Relaxed structures: Ti5SiN8

One point defect at a time was put into Ti5SiN8: N interstitial; Li interstitial. The perfect cell has 28 atoms. Its lattice was held, and the atoms relaxed.

Ti5SiN8 (I-4), relaxed in r2SCAN (VASP):
{"group": "I-4", "cell": {"a": 7.013, "c": 6.915}, "sites": [["N", "8g", 0.0181, 0.2067, 0.6439], ["N", "8g", 0.0191, 0.2773, 0.0939], ["Si", "2b", 0, 0, 0.5], ["Ti", "2c", 0, 0.5, 0.25], ["Ti", "8g", 0.1386, 0.7511, 0.8696]]}

A neutral N interstitial in Ti5SiN8 (I-4), 28-atom cell, spin-polarized, relaxed in r2SCAN (VASP):
29
Lattice="0 0 6.9149 -7.0127 0 0 0 -7.0127 0" pbc="T T T"
N -1.957 -6.892 0.611
N -5.283 -6.923 0.681
Ti -0.497 -5.721 0.918
N -5.086 -3.475 0.917
N -2.323 -3.284 0.881
Ti -6.011 -1.729 0.887
N -1.351 -3.992 1.342
Ti -3.557 -6.917 1.665
N -0.091 -1.377 2.423
Ti -5.235 -4.453 2.597
Ti -1.718 -2.432 2.564
N -6.784 -5.589 2.712
N -3.492 -1.478 2.651
N -3.609 -5.415 2.857
Si 0 -0.051 3.567
N -5.469 -3.331 4.098
N -1.62 -3.496 4.174
Ti -4.48 -1.736 4.263
Ti -2.439 -5.237 4.353
N -5.597 -0.234 4.529
N -1.503 0 4.458
Ti -0.009 -3.484 5.184
N -3.613 -4.932 5.845
Ti -5.252 -6.013 5.929
N -3.579 -1.969 5.933
Ti -1.827 -1.064 6.031
N -6.921 -5.14 6.07
N -0.197 -1.981 6.36
Si -3.722 -3.478 6.765

A neutral N interstitial in Ti5SiN8 (I-4), 28-atom cell, spin-polarized, relaxed in PBE (VASP):
29
Lattice="0 0 6.9735 -7.0391 0 0 0 -7.0391 0" pbc="T T T"
N -1.977 -6.903 0.614
N -5.273 -7.012 0.677
Ti -0.507 -5.73 0.927
N -5.109 -3.445 0.927
N -2.365 -3.312 0.923
Ti -6.082 -1.736 0.893
N -1.376 -4.015 1.339
Ti -3.566 -6.96 1.695
N -0.117 -1.378 2.451
Ti -5.248 -4.443 2.612
Ti -1.722 -2.464 2.602
N -6.767 -5.613 2.702
N -3.464 -1.48 2.718
N -3.64 -5.436 2.869
Si -7.032 -0.036 3.59
N -5.497 -3.333 4.133
N -1.602 -3.562 4.189
Ti -4.491 -1.743 4.302
Ti -2.485 -5.259 4.384
N -1.495 -6.987 4.499
N -5.614 -0.237 4.566
Ti -0.005 -3.509 5.232
N -3.645 -4.949 5.896
Ti -5.262 -6.067 5.996
N -3.548 -1.984 5.952
Ti -1.833 -1.024 6.072
N -6.906 -5.154 6.151
N -0.236 -1.995 6.403
Si -3.748 -3.48 6.814

A neutral Li interstitial in Ti5SiN8 (I-4), 28-atom cell, spin-polarized, relaxed in r2SCAN (VASP):
29
Lattice="0 0 6.9149 -7.0127 0 0 0 -7.0127 0" pbc="T T T"
N -5.051 -7.002 0.642
N -1.862 -0.021 0.642
Ti -1.065 -5.262 0.807
Ti -5.848 -1.76 0.807
N -4.878 -3.528 0.995
N -2.035 -3.495 0.995
Ti -3.456 -0.005 1.688
N -0.061 -5.589 2.443
N -6.852 -1.434 2.443
Ti -5.35 -4.747 2.492
Li -3.456 -3.511 2.48
Ti -1.563 -2.275 2.492
N -3.512 -5.458 2.782
N -3.401 -1.564 2.782
Si -6.963 -0.005 3.446
N -5.352 -3.505 3.973
N -1.561 -3.517 3.973
Ti -2.357 -5.289 4.318
Ti -4.556 -1.733 4.318
N -5.503 -6.982 4.4
N -1.41 -0.04 4.4
Ti -6.963 -3.511 5.026
N -3.449 -4.97 5.89
N -3.464 -2.052 5.89
Ti -5.226 -5.908 5.987
Ti -1.687 -1.115 5.987
N -6.968 -5.047 6.161
N -6.957 -1.975 6.161
Si -3.456 -3.511 6.85

A neutral Li interstitial in Ti5SiN8 (I-4), 28-atom cell, spin-polarized, relaxed in PBE (VASP):
29
Lattice="0 0 6.9735 -7.0391 0 0 0 -7.0391 0" pbc="T T T"
N -1.893 -7.011 0.634
N -5.046 -0.037 0.634
Ti -1.04 -5.279 0.816
Ti -5.898 -1.769 0.816
N -4.893 -3.508 1.007
N -2.046 -3.541 1.007
Ti -3.469 -0.005 1.716
N -0.032 -5.62 2.445
N -6.907 -1.428 2.445
Ti -5.382 -4.719 2.516
Li -3.469 -3.524 2.456
Ti -1.556 -2.33 2.516
N -3.576 -5.474 2.816
N -3.363 -1.575 2.816
Si -6.989 -0.005 3.476
N -1.546 -3.57 4.007
N -5.393 -3.478 4.007
Ti -2.404 -5.303 4.352
Ti -4.535 -1.746 4.352
N -1.412 -7.033 4.451
N -5.527 -0.016 4.451
Ti -6.989 -3.524 5.093
N -3.502 -4.984 5.922
N -3.437 -2.065 5.922
Ti -5.241 -5.971 6.039
Ti -1.698 -1.078 6.039
N -6.948 -5.064 6.236
N -7.03 -1.985 6.236
Si -3.469 -3.524 6.901
